Relaxed structures: Sr3Ga2Sn3

In Sr3Ga2Sn3, one Sn atom in 12 (9-fold site) was replaced by Zn, Ge or In. All runs used one cell of 32 atoms, in which the atoms and the lattice relaxed.

Sr3Ga2Sn3 (P21/m), relaxed in r2SCAN:
{"group": "P2_1/m", "cell": {"a": 4.722, "b": 16.105, "c": 6.576, "beta": 110.69}, "sites": [["Ga", "4f", 0.2577, 0.1013, 0.5197], ["Sn", "2e", 0.129, 0.25, 0.2651], ["Sn", "4f", 0.1372, 0.5468, 0.2702], ["Sr", "2e", 0.1638, 0.75, 0.32], ["Sr", "4f", 0.4347, 0.6081, 0.8647]]}

Sr3Ga2Sn3 (P21/m), relaxed in PBEsol:
{"group": "P2_1/m", "cell": {"a": 4.687, "b": 15.951, "c": 6.449, "beta": 110.91}, "sites": [["Ga", "4f", 0.2404, 0.602, 0.9763], ["Sn", "2e", 0.372, 0.75, 0.2371], ["Sn", "4f", 0.3656, 0.0454, 0.2351], ["Sr", "2e", 0.3375, 0.25, 0.1842], ["Sr", "4f", 0.0653, 0.1082, 0.6357]]}

Sr3Ga2Sn3 (P21/m), relaxed in r2SCAN+rVV10:
{"group": "P2_1/m", "cell": {"a": 4.704, "b": 16.015, "c": 6.522, "beta": 110.79}, "sites": [["Ga", "4f", 0.2581, 0.1017, 0.5204], ["Sn", "2e", 0.1284, 0.25, 0.2633], ["Sn", "4f", 0.1369, 0.5465, 0.2698], ["Sr", "2e", 0.1632, 0.75, 0.3191], ["Sr", "4f", 0.4353, 0.608, 0.8662]]}

Sr3Ga2Sn3 (P21/m), relaxed in HSE06:
{"group": "P2_1/m", "cell": {"a": 4.729, "b": 16.122, "c": 6.601, "beta": 110.72}, "sites": [["Ga", "4f", 0.2435, 0.1001, 0.9809], ["Sn", "2e", 0.3659, 0.25, 0.2288], ["Sn", "4f", 0.3636, 0.5474, 0.2332], ["Sr", "2e", 0.3389, 0.75, 0.1832], ["Sr", "4f", 0.0678, 0.6083, 0.6387]]}

Sr3Ga2Sn3 (P21/m), relaxed in HISS:
{"group": "P2_1/m", "cell": {"a": 4.685, "b": 16.075, "c": 6.633, "beta": 110.54}, "sites": [["Ga", "4f", 0.2573, 0.5995, 0.0151], ["Sn", "2e", 0.1355, 0.75, 0.7716], ["Sn", "4f", 0.1357, 0.0484, 0.7702], ["Sr", "2e", 0.1605, 0.25, 0.8198], ["Sr", "4f", 0.4304, 0.1077, 0.3613]]}

Zn substituting for Sn (9-fold site) in Sr3Ga2Sn3 (P21/m), 1 in 12, relaxed in r2SCAN:
32
Lattice="-2.3299 6.1318 0 7.0589 6.1589 0 -4.6944 -0.0135 -16.0765" pbc="T T T"
Sn -4.658 1.669 -15.338
Sn -2.33 7.833 -15.345
Ga 0.039 9.091 -14.459
Ga -2.326 2.986 -14.292
Sr -4.626 5.323 -14.32
Sr -0.021 5.321 -14.342
Zn -2.355 4.425 -12.057
Sr -2.328 8.048 -12.057
Sr 2.398 8.06 -12.057
Sn 0.03 10.616 -12.057
Ga -2.326 2.986 -9.822
Sr -4.626 5.323 -9.795
Sr -0.021 5.321 -9.772
Ga 0.039 9.091 -9.656
Sn -2.33 7.833 -8.77
Sn 2.401 7.828 -8.777
Sn -2.35 4.417 -7.325
Sn 2.356 4.511 -7.299
Ga 0.011 3.209 -6.389
Ga 2.351 9.332 -6.396
Sr -0.001 6.964 -6.306
Sr 4.718 6.976 -6.319
Sn 0.001 1.604 -4.015
Sr -2.349 4.169 -4.028
Sr 2.345 4.183 -4.01
Sn 2.366 7.749 -4.023
Sr 0.024 6.963 -1.719
Sr 4.694 6.977 -1.732
Ga -0.014 3.187 -1.642
Ga 2.375 9.354 -1.649
Sn 2.345 4.43 -0.713
Sn 4.721 10.656 -0.74

Zn substituting for Sn (9-fold site) in Sr3Ga2Sn3 (P21/m), 1 in 12, relaxed in PBEsol:
32
Lattice="-2.3363 5.995 0 6.9973 5.9907 0 -4.6668 0.0022 -15.9359" pbc="T T T"
Sn -4.66 1.601 -15.238
Sn -2.368 7.645 -15.245
Ga -0.014 8.837 -14.304
Sr -4.626 5.209 -14.177
Sr -0.061 5.203 -14.185
Ga -2.348 2.872 -14.146
Zn -2.357 4.31 -11.952
Sr -2.347 7.834 -11.952
Sr 2.329 7.85 -11.952
Sn -0.012 10.383 -11.952
Ga -2.348 2.872 -9.758
Sr -4.626 5.209 -9.727
Sr -0.061 5.203 -9.719
Ga -0.014 8.837 -9.6
Sn -2.368 7.645 -8.659
Sn 2.337 7.592 -8.666
Sn -2.326 4.343 -7.291
Sn 2.345 4.433 -7.279
Ga 0.021 3.183 -6.296
Ga 2.329 9.149 -6.315
Sr -0.013 6.794 -6.239
Sr 4.687 6.79 -6.244
Sn 0.014 1.561 -3.973
Sr -2.329 4.11 -3.989
Sr 2.338 4.108 -3.978
Sn 2.344 7.554 -3.995
Ga -0.002 3.156 -1.653
Sr 0.021 6.792 -1.724
Sr 4.653 6.792 -1.729
Ga 2.352 9.176 -1.672
Sn 2.34 4.341 -0.677
Sn 4.676 10.426 -0.689

Zn substituting for Sn (9-fold site) in Sr3Ga2Sn3 (P21/m), 1 in 12, relaxed in r2SCAN+rVV10:
32
Lattice="-2.3214 6.081 0 7.0255 6.1049 0 -4.6734 -0.012 -15.9988" pbc="T T T"
Sn -4.64 1.652 -15.272
Sn -2.325 7.771 -15.28
Ga 0.034 9.008 -14.378
Sr -0.026 5.284 -14.268
Ga -2.32 2.954 -14.218
Sr -4.605 5.286 -14.248
Zn -2.339 4.391 -11.999
Sr -2.318 7.971 -11.999
Sr 2.382 7.989 -11.999
Sn 0.027 10.54 -11.999
Ga -2.32 2.954 -9.78
Sr -4.605 5.286 -9.75
Sr -0.026 5.284 -9.73
Ga 0.034 9.008 -9.62
Sn -2.325 7.771 -8.718
Sn 2.385 7.757 -8.726
Sn -2.338 4.383 -7.294
Sn 2.346 4.474 -7.274
Ga 2.34 9.26 -6.355
Ga 0.011 3.19 -6.345
Sr -0.003 6.896 -6.277
Sr 4.696 6.907 -6.288
Sn 0.001 1.582 -3.994
Sr -2.339 4.143 -4.007
Sr 2.334 4.155 -3.993
Sn 2.353 7.675 -4.006
Sr 0.023 6.895 -1.712
Sr 4.671 6.908 -1.722
Ga 2.363 9.283 -1.654
Ga -0.012 3.167 -1.644
Sn 2.335 4.395 -0.705
Sn 4.698 10.567 -0.725

Zn substituting for Sn (9-fold site) in Sr3Ga2Sn3 (P21/m), 1 in 12, relaxed in HSE06:
32
Lattice="-2.3698 6.1819 0 7.0161 6.147 0 -4.6929 0.0175 -16.126" pbc="T T T"
Sn -4.711 1.682 -15.388
Sn -2.402 7.891 -15.389
Ga -0.051 9.153 -14.507
Ga -2.386 2.998 -14.373
Sr -0.083 5.341 -14.384
Sr -4.682 5.366 -14.375
Zn -2.393 4.454 -12.094
Sr -2.406 8.103 -12.094
Sr 2.303 8.08 -12.094
Sn -0.057 10.694 -12.094
Ga -2.386 2.998 -9.816
Sr -0.083 5.341 -9.805
Sr -4.682 5.366 -9.814
Ga -0.051 9.153 -9.682
Sn 2.305 7.829 -8.801
Sn -2.402 7.891 -8.799
Sn -2.352 4.463 -7.331
Sn 2.358 4.532 -7.315
Ga 0.024 3.225 -6.42
Ga 2.319 9.36 -6.43
Sr -0.024 7.013 -6.315
Sr 4.696 7.004 -6.334
Sn 0.012 1.645 -4.026
Sr -2.338 4.212 -4.038
Sr 2.355 4.194 -4.025
Sn 2.335 7.81 -4.037
Sr 0.004 7.021 -1.729
Sr 4.669 6.995 -1.748
Ga -0.004 3.195 -1.633
Ga 2.347 9.39 -1.643
Sn 2.341 4.446 -0.732
Sn 4.681 10.696 -0.748

Ge substituting for Sn (9-fold site) in Sr3Ga2Sn3 (P21/m), 1 in 12, relaxed in r2SCAN:
32
Lattice="-2.3355 6.1368 0 7.0774 6.1642 0 -4.7065 -0.0137 -16.0038" pbc="T T T"
Sn -4.68 1.639 -15.237
Sn -2.331 7.828 -15.234
Ga 0.038 9.107 -14.372
Ga -2.337 2.958 -14.287
Sr -4.614 5.3 -14.207
Sr -0.044 5.315 -14.206
Ge -2.323 4.394 -12.003
Sr -2.329 8.12 -12.003
Sr 2.405 8.136 -12.003
Sn 0.043 10.682 -12.003
Sr -4.614 5.3 -9.798
Sr -0.044 5.315 -9.8
Ga -2.337 2.958 -9.719
Ga 0.038 9.107 -9.633
Sn -2.331 7.828 -8.772
Sn 2.397 7.803 -8.768
Sn -2.351 4.457 -7.278
Sn 2.358 4.506 -7.277
Ga 0.001 3.2 -6.382
Ga 2.37 9.339 -6.392
Sr 0.007 6.971 -6.296
Sr 4.721 6.978 -6.286
Sn -0.011 1.62 -3.999
Sr -2.357 4.169 -3.998
Sr 2.349 4.183 -4.004
Sn 2.36 7.77 -4.003
Sr 0.015 6.965 -1.716
Sr 4.713 6.985 -1.706
Ga -0.001 3.189 -1.61
Ga 2.372 9.35 -1.62
Sn 2.355 4.47 -0.724
Sn 4.729 10.656 -0.725

Ge substituting for Sn (9-fold site) in Sr3Ga2Sn3 (P21/m), 1 in 12, relaxed in PBEsol:
32
Lattice="-2.3166 6.0042 0 7.0249 6.0328 0 -4.6708 -0.0143 -15.8525" pbc="T T T"
Sn -4.637 1.571 -15.116
Sn -2.323 7.64 -15.123
Ga 0.04 8.875 -14.226
Ga -2.317 2.88 -14.121
Sr -4.582 5.188 -14.066
Sr -0.036 5.205 -14.062
Ge -2.303 4.35 -11.889
Sr -2.312 7.894 -11.889
Sr 2.396 7.936 -11.889
Sn 0.045 10.448 -11.889
Ga -2.317 2.88 -9.658
Sr -4.582 5.188 -9.713
Sr -0.036 5.205 -9.717
Ga 0.04 8.875 -9.553
Sn -2.323 7.64 -8.656
Sn 2.388 7.603 -8.663
Sn -2.328 4.379 -7.237
Sn 2.338 4.44 -7.234
Ga 0.001 3.158 -6.292
Ga 2.351 9.163 -6.318
Sr 0.003 6.821 -6.235
Sr 4.689 6.826 -6.22
Sn -0.01 1.565 -3.956
Sr -2.341 4.106 -3.961
Sr 2.329 4.12 -3.965
Sn 2.344 7.584 -3.97
Sr 0.018 6.812 -1.706
Sr 4.674 6.835 -1.691
Ga -0.003 3.145 -1.608
Ga 2.356 9.177 -1.634
Sn 2.343 4.393 -0.689
Sn 4.692 10.459 -0.693

Ge substituting for Sn (9-fold site) in Sr3Ga2Sn3 (P21/m), 1 in 12, relaxed in r2SCAN+rVV10:
32
Lattice="-2.3266 6.0808 0 7.0487 6.1073 0 -4.6877 -0.0132 -15.9223" pbc="T T T"
Sn -4.66 1.621 -15.166
Sn -2.326 7.756 -15.166
Ga 0.037 9.013 -14.291
Ga -2.328 2.932 -14.203
Sr -4.6 5.261 -14.136
Sr -0.041 5.276 -14.134
Ge -2.314 4.382 -11.942
Sr -2.322 8.026 -11.942
Sr 2.396 8.056 -11.942
Sn 0.041 10.591 -11.942
Ga -2.328 2.932 -9.68
Sr -4.6 5.261 -9.747
Sr -0.041 5.276 -9.75
Ga 0.037 9.013 -9.593
Sn 2.389 7.728 -8.718
Sn -2.326 7.756 -8.718
Sn -2.34 4.418 -7.248
Sn 2.348 4.466 -7.247
Ga 2.361 9.259 -6.352
Ga 0.001 3.176 -6.338
Sr 0.006 6.899 -6.265
Sr 4.702 6.904 -6.253
Sn -0.01 1.592 -3.978
Sr -2.348 4.138 -3.978
Sr 2.34 4.151 -3.983
Sn 2.351 7.687 -3.984
Sr 0.015 6.891 -1.708
Sr 4.694 6.912 -1.696
Ga 0 3.165 -1.609
Ga 2.362 9.27 -1.623
Sn 2.347 4.431 -0.714
Sn 4.709 10.56 -0.714

Ge substituting for Sn (9-fold site) in Sr3Ga2Sn3 (P21/m), 1 in 12, relaxed in HSE06:
32
Lattice="-2.3692 6.1826 0 7.0483 6.1602 0 -4.7088 0.0112 -16.0341" pbc="T T T"
Sn -4.72 1.644 -15.261
Sn -2.389 7.865 -15.251
Ga -0.031 9.169 -14.414
Ga -2.375 2.973 -14.34
Sr -4.652 5.326 -14.232
Sr -0.094 5.322 -14.231
Ge -2.372 4.36 -12.026
Sr 2.33 8.15 -12.026
Sr -2.393 8.175 -12.026
Sn -0.031 10.718 -12.026
Sr -4.652 5.326 -9.819
Sr -0.094 5.322 -9.82
Ga -2.375 2.973 -9.711
Ga -0.031 9.169 -9.637
Sn 2.329 7.804 -8.79
Sn -2.389 7.865 -8.8
Sn -2.358 4.514 -7.281
Sn 2.359 4.544 -7.285
Ga 0.005 3.217 -6.414
Ga 2.342 9.374 -6.423
Sr -0.018 7.031 -6.304
Sr 4.705 7.018 -6.294
Sn 0.002 1.669 -4.004
Sr -2.353 4.222 -4.005
Sr 2.356 4.211 -4.012
Sn 2.342 7.84 -4.014
Sr -0.004 7.03 -1.723
Sr 4.691 7.02 -1.713
Ga 0.003 3.203 -1.594
Ga 2.345 9.389 -1.603
Sn 2.351 4.503 -0.736
Sn 4.699 10.715 -0.732

Ge substituting for Sn (9-fold site) in Sr3Ga2Sn3 (P21/m), 1 in 12, relaxed in HISS:
32
Lattice="-2.345 6.2206 0 6.9998 6.2079 0 -4.6724 0.0064 -15.9524" pbc="T T T"
Sn -4.68 1.681 -15.179
Sn -2.352 7.937 -15.16
Ga -2.349 2.994 -14.272
Ga -0.014 9.25 -14.343
Sr -4.602 5.36 -14.162
Sr -0.091 5.354 -14.164
Ge -2.344 4.355 -11.964
Sr 2.318 8.214 -11.964
Sr -2.356 8.254 -11.964
Sn -0.014 10.791 -11.964
Sr -4.602 5.36 -9.767
Sr -0.091 5.354 -9.764
Ga -2.349 2.994 -9.657
Ga -0.014 9.25 -9.586
Sn -2.352 7.937 -8.768
Sn 2.32 7.889 -8.75
Sn -2.344 4.51 -7.236
Sn 2.341 4.547 -7.238
Ga 0.002 3.223 -6.388
Ga 2.325 9.426 -6.386
Sr -0.012 7.075 -6.279
Sr 4.669 7.067 -6.271
Sn -0.001 1.694 -3.987
Sr -2.336 4.241 -3.985
Sr 2.336 4.235 -3.991
Sn 2.327 7.908 -3.989
Sr -0.003 7.073 -1.705
Sr 4.66 7.069 -1.697
Ga -0.002 3.212 -1.59
Ga 2.33 9.437 -1.588
Sn 2.328 4.504 -0.74
Sn 4.668 10.761 -0.739

In substituting for Sn (9-fold site) in Sr3Ga2Sn3 (P21/m), 1 in 12, relaxed in r2SCAN:
32
Lattice="-2.3276 6.1595 0 7.0693 6.1928 0 -4.6985 -0.0167 -16.1574" pbc="T T T"
Sn -4.68 1.669 -15.406
Sn -2.301 7.836 -15.417
Ga -2.325 2.972 -14.49
Sr 0.035 5.33 -14.457
Ga 0.046 9.153 -14.538
Sr -4.672 5.324 -14.443
In -2.323 4.557 -12.118
Sr -2.299 8.123 -12.118
Sr 2.391 8.133 -12.118
Sn 0.046 10.714 -12.118
Sr -4.672 5.323 -9.793
Sr 0.035 5.33 -9.779
Ga -2.325 2.972 -9.746
Ga 0.046 9.153 -9.699
Sn -2.301 7.836 -8.819
Sn 2.389 7.861 -8.83
Sn -2.354 4.467 -7.324
Sn 2.356 4.514 -7.3
Ga 0.005 3.196 -6.436
Ga 2.363 9.36 -6.436
Sr 0.011 6.996 -6.327
Sr 4.712 7.022 -6.342
Sn -0.007 1.619 -4.04
Sr -2.354 4.175 -4.048
Sr 2.344 4.192 -4.031
Sn 2.364 7.795 -4.039
Sr 4.709 7.013 -1.752
Sr 0.013 7.006 -1.736
Ga -0.008 3.183 -1.642
Ga 2.376 9.372 -1.643
Sn 2.344 4.483 -0.755
Sn 4.727 10.69 -0.779

In substituting for Sn (9-fold site) in Sr3Ga2Sn3 (P21/m), 1 in 12, relaxed in PBEsol:
32
Lattice="-2.324 6.0314 0 7.0068 6.0445 0 -4.6654 -0.0066 -15.9944" pbc="T T T"
Sn -4.668 1.62 -15.287
Sn -2.316 7.648 -15.291
Ga 0.011 8.917 -14.352
Ga -2.328 2.868 -14.322
Sr -4.658 5.224 -14.284
Sr 0.012 5.22 -14.297
In -2.316 4.445 -11.996
Sr -2.305 7.918 -11.996
Sr 2.339 7.926 -11.996
Sn 0.022 10.495 -11.996
Ga -2.328 2.868 -9.669
Sr -4.658 5.224 -9.708
Sr 0.012 5.22 -9.694
Ga 0.011 8.917 -9.64
Sn -2.316 7.648 -8.701
Sn 2.339 7.665 -8.704
Sn -2.334 4.402 -7.279
Sn 2.345 4.433 -7.267
Ga 0.011 3.166 -6.343
Sr 0.006 6.84 -6.252
Sr 4.672 6.856 -6.267
Ga 2.342 9.198 -6.333
Sn -0.005 1.577 -4
Sr -2.333 4.126 -4.004
Sr 2.333 4.132 -3.993
Sn 2.336 7.615 -3.997
Ga 0 3.16 -1.664
Sr 0.007 6.849 -1.73
Sr 4.672 6.847 -1.745
Ga 2.352 9.204 -1.655
Sn 2.332 4.408 -0.718
Sn 4.687 10.471 -0.73

In substituting for Sn (9-fold site) in Sr3Ga2Sn3 (P21/m), 1 in 12, relaxed in r2SCAN+rVV10:
32
Lattice="-2.3197 6.1109 0 7.034 6.1398 0 -4.6768 -0.0144 -16.0697" pbc="T T T"
Sn -4.662 1.657 -15.332
Sn -2.299 7.774 -15.341
Ga -2.318 2.941 -14.402
Sr -4.653 5.292 -14.364
Sr 0.029 5.296 -14.378
Ga 0.039 9.071 -14.446
In -2.314 4.523 -12.052
Sr -2.293 8.048 -12.052
Sr 2.375 8.056 -12.052
Sn 0.041 10.634 -12.052
Ga -2.318 2.941 -9.703
Sr -4.653 5.292 -9.74
Sr 0.029 5.296 -9.727
Ga 0.039 9.071 -9.658
Sn -2.299 7.774 -8.764
Sn 2.372 7.797 -8.773
Sn -2.341 4.433 -7.291
Sn 2.345 4.477 -7.271
Ga 0.005 3.178 -6.388
Ga 2.35 9.293 -6.388
Sr 0.009 6.931 -6.293
Sr 4.689 6.954 -6.308
Sn -0.007 1.598 -4.018
Sr -2.342 4.155 -4.025
Sr 2.335 4.169 -4.01
Sn 2.35 7.724 -4.017
Sr 0.012 6.939 -1.727
Sr 4.686 6.945 -1.742
Ga -0.007 3.168 -1.647
Ga 2.363 9.303 -1.646
Sn 4.702 10.602 -0.764
Sn 2.336 4.447 -0.743

In substituting for Sn (9-fold site) in Sr3Ga2Sn3 (P21/m), 1 in 12, relaxed in HSE06:
32
Lattice="-2.363 6.2011 0 7.0469 6.1856 0 -4.7049 0.0077 -16.1589" pbc="T T T"
Sn -4.724 1.683 -15.409
Sn -2.367 7.88 -15.417
Ga -2.37 2.992 -14.504
Sr -0.009 5.339 -14.458
Ga -0.021 9.19 -14.545
Sr -4.722 5.358 -14.444
In -2.362 4.556 -12.119
Sr -2.371 8.15 -12.119
Sr 2.327 8.133 -12.119
Sn -0.025 10.723 -12.119
Sr -0.009 5.339 -9.78
Sr -4.722 5.358 -9.795
Ga -2.37 2.992 -9.734
Ga -0.021 9.19 -9.693
Sn -2.367 7.88 -8.821
Sn 2.323 7.869 -8.829
Sn -2.359 4.507 -7.319
Sn 2.36 4.536 -7.302
Ga 0.011 3.22 -6.445
Ga 2.337 9.398 -6.446
Sr -0.011 7.045 -6.317
Sr 4.702 7.049 -6.339
Sn 0.003 1.671 -4.041
Sr -2.352 4.228 -4.046
Sr 2.353 4.22 -4.033
Sn 2.345 7.864 -4.039
Sr 4.694 7.037 -1.762
Sr -0.003 7.057 -1.741
Ga -0.005 3.205 -1.634
Ga 2.353 9.413 -1.634
Sn 2.346 4.499 -0.76
Sn 4.702 10.729 -0.778
